Tetragonal AlGaB2As4 from first principles

AlGaB2As4 was built from GaP (F-43m) by replacing 25% of the Ga by Al in an ordered pattern, then replacing 66.7% of the Ga by B in an ordered pattern, then replacing P by As.

We optimised the atoms and lattice with plane-wave PBEsol in VASP, keeping the symmetry. We then ran the hybrid PBE0@PBE (GPAW) on the result. For comparison we relaxed it with the machine-learned potential MACE-MPA-0.

Computing times, on virtual CPUs of a shared server
Method | k-points | One run
PBEsol (VASP) | 5×5×5 | not given
SCAN (GPAW) | 5×5×5 | 2.5 min on 2 CPUs
PBE0@PBE (GPAW) | 3×3×3 | 51 s on 2 CPUs
MACE-MPA-0 | n/a | under 1 s on 1 CPU
One run is the wall time to compute the 8-atom cell from scratch, at fixed geometry with those k-points, plus any analysis of its bands, orbitals and charges, which differs between methods.

The hardness isn't simulated, but is estimated as 0.151 times the shear modulus, by Teter's empirical rule. In tests on known covalent crystals, that was typically within 20% of the measured hardness, and at times 50% off. It leaves out the hardening of real samples by alloying, dopants and other defects. In PBEsol, the conduction edge lies off the points of symmetry and was only roughly located, which at times puts the electron mass 10% or more off.

The crystal is tetragonal (P-42m). Its primitive cell in POSCAR format:
AlGaB2As4
1.0
-5.1545 0 0
0 -5.1545 0
0 0 5.3995
As Al B Ga
4 1 2 1
Direct
0.2494 0.7506 0.7114
0.2494 0.2494 0.2886
0.7506 0.7506 0.2886
0.7506 0.2494 0.7114
0 0 0
0 0.5 0.5
0.5 0 0.5
0.5 0.5 0

Al has 4 As at 2.39 Å; Ga has 4 As at 2.40 Å; B has 4 As at 2.15 Å.

Property | Method and value
Band gap (eV) | PBEsol gives 0.61, PBE0@PBE gives 1.95
Formation energy (eV/atom) | PBEsol gives −0.001, MACE-MPA-0 gives −0.015
Volume per atom (Å³) | PBEsol gives 17.93, MACE-MPA-0 gives 18.54
Bulk modulus (GPa) | PBEsol gives 96, MACE-MPA-0 gives 79
Vickers hardness estimate (GPa) | PBEsol gives 9.6, MACE-MPA-0 gives 5.9
Harmonic-mean electron mass (m_e) | PBEsol gives 0.367

In PBEsol the gap is nearly direct; the valence edge is mainly As p.

At 0 K, PBEsol finds no imaginary vibration at the zone centre.